Relaxed structures: Hg2Zn3S5

Films of Hg2Zn3S5 with (11-20) faces were cut to different thicknesses. Each has the bulk's composition, and bare surfaces. Indices refer to the conventional cell of the ordered crystal (R3m). The in-plane lattice was held at the bulk's, and all atoms relaxed.

The (11-20) surface of Hg2Zn3S5 (R3m), 3.9 Å film, relaxed in PBEsol:
20
Lattice="16.4161 -0.0002 0 -0.931 6.7054 0 0 0 14.9587" pbc="T T F"
S 11.567 2.714 6.184
S 14.692 5.173 6.197
S 2.069 3.611 6.425
S 8.809 0.221 6.524
S 5.423 1.912 6.452
Zn 9.559 2.271 7.084
Zn 3.303 1.889 7.204
Hg -0.246 3.396 7.209
Hg 12.467 4.848 7.177
Zn 6.687 0.227 7.251
Hg 0.219 0.043 7.745
Zn 6.222 3.58 7.711
Hg 12.932 1.496 7.779
Zn 2.837 5.241 7.754
Zn 9.094 5.623 7.877
S 8.344 3.574 8.439
S 2.534 0.259 8.532
S 4.956 5.265 8.509
S 15.158 1.821 8.757
S 11.103 6.066 8.774

The (11-20) surface of Hg2Zn3S5 (R3m), 3.9 Å film, relaxed in r2SCAN:
20
Lattice="16.5598 0.0061 0 -0.9366 6.7474 0 0 0 14.9587" pbc="T T F"
S 11.653 2.76 6.179
S 14.818 5.157 6.19
S 2.085 3.65 6.44
S 8.881 0.226 6.541
S 5.468 1.932 6.465
Zn 9.643 2.287 7.07
Zn 3.336 1.918 7.195
Hg -0.226 3.358 7.245
Hg 12.585 4.926 7.202
Zn 6.748 0.242 7.25
Zn 6.28 3.616 7.709
Hg -0.695 6.731 7.712
Hg 13.053 1.553 7.755
Zn 2.867 5.292 7.763
Zn 9.175 5.661 7.889
S 8.413 3.6 8.418
S 2.553 0.276 8.518
S 4.999 5.306 8.494
S 15.286 1.783 8.767
S 11.185 6.134 8.779

The (11-20) surface of Hg2Zn3S5 (R3m), 5.9 Å film, relaxed in PBEsol:
30
Lattice="16.4161 -0.0002 0 -0.931 6.7054 0 0 0 16.9132" pbc="T T F"
S 11.619 2.474 6.181
S 14.708 5.688 6.209
S 8.88 0.008 6.509
S 5.49 1.947 6.49
S 2.274 3.743 6.468
Hg -0.116 3.899 6.711
Hg 12.567 4.635 6.678
Zn 9.54 2.123 6.93
Zn 6.699 0.127 6.995
Zn 3.306 1.804 7.023
S 15.107 2.332 8.424
S 11.187 5.936 8.449
Hg 16.102 0.034 8.47
S 2.449 0.248 8.462
Hg 12.575 1.722 8.459
Zn 6.093 3.054 8.462
S 8.426 3.43 8.461
Zn 2.725 4.901 8.465
S 5.039 5.206 8.464
Zn 8.847 5.779 8.459
Zn 6.702 0.129 9.93
Zn 3.306 1.809 9.901
Zn 9.547 2.123 9.988
Hg -0.137 3.844 10.151
Hg 12.56 4.653 10.219
S 8.884 0.009 10.41
S 5.49 1.948 10.434
S 2.257 3.739 10.451
S 11.628 2.481 10.73
S 14.719 5.666 10.707

The (11-20) surface of Hg2Zn3S5 (R3m), 5.9 Å film, relaxed in r2SCAN:
30
Lattice="16.5598 0.0061 0 -0.9366 6.7474 0 0 0 16.9132" pbc="T T F"
S 11.708 2.474 6.172
S 14.821 5.762 6.197
S 8.954 0.007 6.509
S 5.535 1.941 6.488
S 2.308 3.759 6.469
Hg 12.703 4.626 6.627
Hg -0.083 4.006 6.661
Zn 9.616 2.133 6.908
Zn 6.762 0.115 6.971
Zn 3.338 1.797 7.004
S 15.224 2.444 8.433
Hg 16.131 0.114 8.471
S 2.47 0.254 8.46
Hg 12.7 1.679 8.463
Zn 6.152 3.073 8.459
S 8.502 3.435 8.459
Zn 2.769 4.953 8.463
S 5.095 5.24 8.46
Zn 8.943 5.801 8.458
S 11.295 5.935 8.452
Zn 6.765 0.115 9.948
Zn 3.339 1.802 9.915
Zn 9.619 2.132 10.009
Hg -0.102 3.954 10.21
Hg 12.694 4.64 10.276
S 8.957 0.007 10.407
S 5.537 1.941 10.429
S 2.298 3.756 10.449
S 11.711 2.481 10.744
S 14.831 5.745 10.721

The (11-20) surface of Hg2Zn3S5 (R3m), 7.8 Å film, relaxed in PBEsol:
40
Lattice="16.4161 -0.0002 0 -0.931 6.7054 0 0 0 18.8676" pbc="T T F"
S 11.552 2.587 6.058
S 14.738 5.568 6.119
S 5.503 1.934 6.511
S 2.302 3.72 6.471
S 8.86 0.067 6.555
Hg -0.091 3.814 6.766
Hg 12.545 4.701 6.766
Zn 9.561 2.167 7
Zn 6.705 0.154 7.157
Zn 3.349 1.831 7.153
Hg 12.677 1.735 8.147
Hg 15.393 6.697 8.259
S 15.171 2.228 8.392
Zn 6.137 3.123 8.374
Zn 2.718 4.897 8.416
Zn 8.887 5.777 8.385
S 2.512 0.262 8.546
S 8.453 3.458 8.51
S 11.205 5.995 8.48
S 5.036 5.22 8.56
S 5.502 1.867 10.307
S 2.047 3.614 10.321
S 8.919 0.106 10.357
S 11.67 2.642 10.387
Zn 3.184 1.544 10.451
Zn 9.353 2.424 10.483
S 14.706 5.58 10.475
Zn 5.672 6.476 10.493
Hg 15.858 3.344 10.608
Hg 12.211 5.088 10.72
Zn 6.239 3.506 11.71
Zn 2.884 5.183 11.714
Zn 9.095 5.52 11.867
Hg 0.375 0.461 12.101
Hg 13.011 1.348 12.101
S 8.394 3.42 12.312
S 2.768 0.368 12.396
S 5.037 5.287 12.356
S 15.203 2.215 12.748
S 11.087 5.94 12.809

The (11-20) surface of Hg2Zn3S5 (R3m), 7.8 Å film, relaxed in r2SCAN:
40
Lattice="16.5598 0.0061 0 -0.9366 6.7474 0 0 0 18.8676" pbc="T T F"
S 11.643 2.552 6.049
S 14.847 5.728 6.141
S 5.539 1.921 6.51
S 2.37 3.737 6.463
S 8.93 0.062 6.552
Hg -0.003 4.057 6.592
Hg 12.714 4.642 6.653
Zn 9.632 2.172 6.983
Zn 6.762 0.136 7.134
Zn 3.372 1.799 7.14
Hg 12.785 1.698 8.192
S 15.296 2.346 8.247
Hg 16.331 0.028 8.406
Zn 6.196 3.134 8.363
Zn 2.755 4.928 8.432
Zn 8.983 5.793 8.37
S 11.316 5.977 8.427
S 2.518 0.249 8.542
S 8.529 3.462 8.504
S 5.09 5.244 8.554
S 5.558 1.871 10.313
S 2.05 3.623 10.325
S 8.997 0.088 10.363
Zn 3.223 1.555 10.435
S 11.785 2.604 10.44
Zn 9.451 2.419 10.497
Hg 15.863 3.402 10.461
Zn 5.728 6.508 10.504
S 14.828 5.72 10.62
Hg 12.316 5.072 10.675
Zn 6.293 3.509 11.733
Zn 2.904 5.173 11.727
Zn 9.163 5.546 11.884
Hg 13.183 1.268 12.214
Hg 0.465 0.683 12.275
S 8.462 3.435 12.315
S 2.838 0.363 12.404
S 5.07 5.295 12.358
S 15.316 2.354 12.726
S 11.175 5.926 12.818
